Computed properties of SrBiO2Cl (P21/m)

The starting structure is a calculated one from the Open Quantum Materials Database.

Method
Structure relaxed by HSE06 in our DFT code. Also run on that structure: TM (VASP). Relaxed separately: r2SCAN (our DFT code) and the machine-learned potential MACE-MPA-0.

Computing times, on virtual CPUs of a shared AMD EPYC server
Method | k-points | One run
HSE06 (our DFT code) | 4×6×3 | 65 s on 2 CPUs
HSE06 (VASP) | 3×4×2 | not given
r2SCAN (our DFT code) | 4×6×3 | 56 s on 1 CPU
TM (VASP) | 4×6×3 | not given
r2SCAN+D4 (our DFT code) | 4×6×3 | 56 s on 2 CPUs
HSEsol (VASP) | 3×4×2 | not given
MACE-MPA-0 | n/a | under 1 s on 1 CPU
One run is the wall time to compute the 10-atom cell from scratch, at fixed geometry with those k-points, plus any analysis of its bands, orbitals and charges, which differs between methods. Semilocal runs correct the energies, forces and stresses of HSE06 (VASP) and HSEsol (VASP) for a coarse k-mesh, and a single run's time leaves them out.

Spin-orbit coupling is left out of the properties listed below, though the crystal holds Bi. TM is Tao and Mo's meta-GGA, which comes from an expansion of the density matrix. TM typically makes a semiconductor's gap 1.0 eV too narrow.

Structure
{"space_group": "P21/m (No. 11)", "abc_angstrom": [6.863, 4.236, 7.89], "angles": [90, 105.15, 90], "sites": [["O", "2e", 0.0377, 0.25, 0.9145], ["O", "2e", 0.0083, 0.25, 0.3443], ["Cl", "2e", 0.435, 0.25, 0.6864], ["Sr", "2e", 0.1852, 0.75, 0.4262], ["Bi", "2e", 0.838, 0.25, 0.0877]]}

Sr has 3 Cl at 2.97 to 3.13 and 4 O at 2.44 to 2.72 Å; Bi has 4 O at 2.06 to 2.29 Å.

Stability
At 0 K, PBEsol in our DFT code finds no imaginary vibration at the zone centre.

Properties
Property | HSE06 | r2SCAN | MACE-MPA-0 | TM
Band gap (eV) | 4.73 | 4.04 | n/a | 3.67
Formation energy (eV/atom) | −2.056 | −2.228 | −2.178 | n/a
Volume per atom (Å³) | 22.14 | 21.97 | 22.49 | n/a
Bulk modulus (GPa) | n/a | n/a | 37 | n/a
Harmonic-mean electron mass (m_e) | n/a | 0.859 | n/a | 0.910
Harmonic-mean hole mass (m_e) | n/a | 1.67 | n/a | 1.70

In HSE06 the gap is indirect.

Experiment
A sample of this composition has been made, with a cell that fits Cmcm (Fray et al., 1997).